Relaxed structures: MnCo7

Biaxial strain was applied to MnCo7 in the (110) plane. Positive strain is tensile. The atoms and the rest of the lattice relaxed, so that the only stress is the imposed one.

MnCo7 (Fm-3m), spin-polarized, relaxed in PBEsol (Quantum ESPRESSO):
{"group": "Fm-3m", "cell": {"a": 6.954}, "sites": [["Co", "4b", 0, 0, 0.5], ["Co", "24d", 0, 0.25, 0.25], ["Mn", "4a", 0, 0, 0]]}

MnCo7 (Fm-3m), -1% biaxial strain in the (110) plane, spin-polarized, relaxed in PBEsol (Quantum ESPRESSO):
{"group": "Immm", "cell": {"a": 4.868, "b": 4.944, "c": 6.884}, "sites": [["Co", "2b", 0, 0.5, 0.5], ["Co", "2c", 0, 0, 0.5], ["Co", "2d", 0, 0.5, 0], ["Co", "8k", 0.25, 0.25, 0.25], ["Mn", "2a", 0, 0, 0]]}

MnCo7 (Fm-3m), -0.5% biaxial strain in the (110) plane, spin-polarized, relaxed in PBEsol (Quantum ESPRESSO):
{"group": "Immm", "cell": {"a": 4.892, "b": 4.93, "c": 6.919}, "sites": [["Co", "2b", 0, 0.5, 0.5], ["Co", "2c", 0, 0, 0.5], ["Co", "2d", 0, 0.5, 0], ["Co", "8k", 0.25, 0.25, 0.25], ["Mn", "2a", 0, 0, 0]]}

MnCo7 (Fm-3m), +0.5% biaxial strain in the (110) plane, spin-polarized, relaxed in PBEsol (Quantum ESPRESSO):
{"group": "Immm", "cell": {"a": 4.905, "b": 4.941, "c": 6.988}, "sites": [["Co", "2b", 0, 0.5, 0.5], ["Co", "2c", 0, 0, 0.5], ["Co", "2d", 0, 0.5, 0], ["Co", "8k", 0.25, 0.25, 0.25], ["Mn", "2a", 0, 0, 0]]}

MnCo7 (Fm-3m), +1% biaxial strain in the (110) plane, spin-polarized, relaxed in PBEsol (Quantum ESPRESSO):
{"group": "Immm", "cell": {"a": 4.894, "b": 4.966, "c": 7.023}, "sites": [["Co", "2b", 0, 0.5, 0.5], ["Co", "2c", 0, 0, 0.5], ["Co", "2d", 0, 0.5, 0], ["Co", "8k", 0.25, 0.25, 0.25], ["Mn", "2a", 0, 0, 0]]}

MnCo7 (Fm-3m), +1% biaxial strain in the (110) plane, other dimensions held, spin-polarized, relaxed in PBEsol (Quantum ESPRESSO):
{"group": "Immm", "cell": {"a": 4.917, "b": 4.966, "c": 7.023}, "sites": [["Co", "2b", 0, 0.5, 0.5], ["Co", "2c", 0, 0, 0.5], ["Co", "2d", 0, 0.5, 0], ["Co", "8k", 0.25, 0.25, 0.25], ["Mn", "2a", 0, 0, 0]]}
